Monoclinic CsLiMn3O6 from first principles

This crystal was built from NaLiMn3O6 (C2; itself made from Li2Mn3O6 by substitution) by replacing Na by Cs.

PBEsol: plane-wave DFT (VASP), gave the structure
HSEsol: hybrid DFT (VASP), at the PBEsol geometry

Computing times, on virtual CPUs of a shared server
Method | k-points | One run
PBEsol (VASP) | 6×6×5 | 3 min on 6 CPUs
r2SCAN+rVV10 (VASP) | 6×6×5 | 9.1 min on 6 CPUs
HSEsol (VASP) | 3×3×3 | 10 min on 16 CPUs
One run is the wall time to compute the 11-atom cell from scratch, at fixed geometry with those k-points, plus any analysis of its bands, orbitals and charges, which differs between methods.

The cell's proportions changed by 23% as it relaxed. A machine-learned potential finds that this structure, once disturbed, distorts and gains at least 81 meV per atom. The formation energy's elemental references include antiferromagnetic fcc Mn. Bulk CsLiMn3O6 was computed with one antiparallel order, which can lower its symmetry. At its relaxed geometry under PBEsol, the parallel order ends about 120 meV per magnetic atom higher, and no other order was tried.

data_CsLiMn3O6
_symmetry_space_group_name_H-M 'C2'
_symmetry_Int_Tables_number 5
_cell_length_a 5.578
_cell_length_b 8.385
_cell_length_c 6.13
_cell_angle_alpha 90
_cell_angle_beta 100.51
_cell_angle_gamma 90
loop_
_atom_site_label
_atom_site_fract_x
_atom_site_fract_y
_atom_site_fract_z
Li1 0 0.6856 0.5
O1 0.162 0.0009 0.1737
O2 0.2099 0.3311 0.1306
O3 0.1263 0.6648 0.2026
Cs1 0 0.3251 0.5
Mn1 0 0.5046 0
Mn2 0 0.83 0
Mn3 0 0.1613 0

Property | Method and value
Band gap (eV) | PBEsol gives 1.07, HSEsol gives 2.86
Formation energy (eV/atom) | PBEsol gives −1.696
Spin moment per atom (μB) | PBEsol gives 0.27, HSEsol gives 0.27
Volume per atom (Å³) | PBEsol gives 12.81

In PBEsol the valence edge is mainly Mn d and O p; the conduction edge is mainly Mn d.

At 0 K, the machine-learned potential SevenNet-0+D3(BJ) finds it unstable, with imaginary vibration at the zone centre (down to 124i cm⁻¹).